Crystal record: CaMnZn (P4/nmm)

CaMnZn was built from CaMnSn (P4/nmm) by replacing Sn by Zn.

Method
The geometry is from PBEsol (VASP, 500 eV cutoff) under symmetry constraints. Single-point runs followed with LAK (VASP). Values from the machine-learned potential PET-OMat-S follow a separate relaxation.

Computing times, on virtual CPUs of a shared AMD EPYC server
Method | k-points | One run
PBEsol (VASP) | 8×8×5 | 3.3 min on 2 CPUs
LAK (VASP) | 8×8×5 | 11 min on 6 CPUs
PET-OMat-S | n/a | under 1 s on 1 CPU
One run is the wall time to compute the 6-atom cell from scratch, at fixed geometry with those k-points, plus any analysis of its bands, orbitals and charges, which differs between methods.

The formation energy's elemental references include antiferromagnetic fcc Mn. The density of states is a broadened average over interpolated bands, and can be 20% or more from the value at the Fermi level itself. Bulk CaMnZn was computed with parallel spins. At its relaxed geometry under PBEsol, one antiparallel start ends about 30 meV per magnetic atom higher, and no other order was tried.

Structure
Tetragonal, P4/nmm (No. 129, origin choice 1), with a = 4.139 Å, c = 7.138 Å
Ca 2c (1/2, 0, 0.331)
Mn 2a (0, 0, 0)
Zn 2c (0, 1/2, 0.203)

Stability
At 0 K, local-orbital LDA in the program CP2K finds no imaginary vibration at the zone centre. In PBEsol it is unstable against its elements.

Properties
Property | Method and value
Formation energy (eV/atom) | PBEsol gives 0.109, PET-OMat-S gives 0.032
Spin moment per atom (μB) | PBEsol gives 0.99, LAK gives 1.13
Volume per atom (Å³) | PBEsol gives 20.38, PET-OMat-S gives 21.55
Bulk modulus (GPa) | PET-OMat-S gives 34
Density of states at E_F (states/eV per atom) | PBEsol gives 0.76, LAK gives 0.52
Highest phonon at Γ (cm⁻¹) | PET-OMat-S gives 193

It has no band gap in PBEsol.